Relaxed structures: B2AlN3

The amount of Si in B2AlN3 was varied, by putting it in place of one B atom (site 2 of 4) in cells of 48 and 12 atoms. In each cell the atoms and the lattice relaxed.

Si substituting for B (site 2 of 4) in B2AlN3 (P3m1), 6.25% Si, spin-polarized, relaxed in PBEsol (Quantum ESPRESSO):
{"group": "P3m1", "cell": {"a": 5.504, "c": 13.754}, "sites": [["Al", "1a", 0, 0, 0.9882], ["Al", "1c", "2/3", "1/3", 0.1808], ["Al", "3d", 0.1666, 0.3332, 0.1806], ["Al", "3d", 0.5001, 0.0001, 0.9897], ["B", "1a", 0, 0, 0.3484], ["B", "1c", "2/3", "1/3", 0.5015], ["B", "1c", "2/3", "1/3", 0.8111], ["B", "3d", 0.0003, 0.5001, 0.3484], ["B", "3d", 0.0014, 0.5007, 0.6554], ["B", "3d", 0.1689, 0.3378, 0.4996], ["B", "3d", 0.1709, 0.3419, 0.8138], ["N", "1a", 0, 0, 0.2399], ["N", "1a", 0, 0, 0.5359], ["N", "1a", 0, 0, 0.8453], ["N", "1c", "2/3", "1/3", 0.0476], ["N", "1c", "2/3", "1/3", 0.3899], ["N", "1c", "2/3", "1/3", 0.6953], ["N", "3d", 0.0006, 0.5003, 0.8488], ["N", "3d", 0.0008, 0.5004, 0.5421], ["N", "3d", 0.1662, 0.3325, 0.0472], ["N", "3d", 0.1676, 0.3352, 0.3889], ["N", "3d", 0.1772, 0.3543, 0.6975], ["N", "3d", 0.5, 0.0001, 0.2397], ["Si", "1a", 0, 0, 0.6614]]}

Si substituting for B (site 2 of 4) in B2AlN3 (P3m1), 25% Si, spin-polarized, relaxed in PBEsol (Quantum ESPRESSO):
12
Lattice="-1.3934 2.4135 0 -1.3934 -2.4135 0 0 0 14.2077" pbc="T T T"
N 0 0 0.714
Al 0 0 2.559
N -1.393 0.804 3.334
B -1.393 0.804 4.845
N 0 0 5.389
B 0 0 6.93
N -1.393 0.804 7.467
Si -1.393 0.804 9.295
N 0 0 10.167
B 0 0 11.724
N -1.393 0.804 12.233
Al -1.393 0.804 14.14
